Computed properties of Nb6Mo6Pb2SiGe (R3)

Nb6Mo6Pb2SiGe was built from Nb3Mo3SnGe (R3) by replacing Sn by Pb, then replacing 50% of the Ge by Si in an ordered pattern.

r2SCAN: meta-GGA DFT (our DFT code), gave the structure
HSE06: hybrid DFT (our DFT code), relaxed for itself
PBEsol: plane-wave DFT (our DFT code), relaxed for itself
MACE-MPA-0: machine-learned potential, relaxed for itself

Computing times, on virtual CPUs of a shared AMD EPYC server
Method | k-points | One run
r2SCAN (our DFT code) | 6×6×6 | 3.7 min on 1 CPU
r2SCAN (GPAW) | 6×6×6 | not given
PBEsol (our DFT code) | 6×6×6 | 2.4 min on 1 CPU
r2SCAN+SOC (our DFT code) | 6×6×6 | 3.2 min on 4 CPUs
HSE06 (our DFT code) | 6×6×6 | 1.9 min on 16 CPUs
HSE12 (our DFT code) | 6×6×6 | 1.8 min on 16 CPUs
MACE-MPA-0 | n/a | under 1 s on 1 CPU
One run is the wall time to compute the 16-atom cell from scratch, at fixed geometry with those k-points, plus any analysis of its bands, orbitals and charges, which differs between methods.

HSE06 tends to make a metal's bands too wide and its moments too large, so a GGA is often nearer to measurement. The density of states is a broadened average over interpolated bands, and can be 20% or more from the value at the Fermi level itself. The k-mesh alone can make changes of about 3% in the density of states, so its trend here is hardly resolved.

Trigonal, R3 (No. 146, hexagonal axes), with a = 7.253 Å, c = 17.804 Å
Si 3a (0, 0, 0.8757)
Ge 3a (0, 0, 0.3758)
Nb 9b (0.0778, 0.4179, 0.1666), 9b (0.4149, 0.0864, 0.3323)
Mo 9b (0.6631, 0.0842, 0.0861), 9b (0.2545, 0.2484, 0.2515)
Pb 3a (0, 0, 0.6264), 3a (0, 0, 0.1264)

Property | r2SCAN | HSE06 | PBEsol | MACE-MPA-0
Formation energy (eV/atom) | −0.090 | −0.121 | −0.093 | −0.038
Volume per atom (Å³) | 16.90 | 16.66 | 16.56 | 17.16
Bulk modulus (GPa) | n/a | n/a | 211 | 197
Density of states within 0.4 eV of E_F (states/eV per atom) | 0.44 | 0.34 | 0.48 | n/a
Shear modulus (GPa) | n/a | n/a | 101 | 80
Debye temperature from elasticity (K) | n/a | n/a | 408 | 366

It has no band gap in r2SCAN, and the states at the Fermi level are mainly Mo d and Nb d. It has none in HSE06 or HSE12 either.

At 0 K, PBEsol finds no imaginary vibration at the zone centre.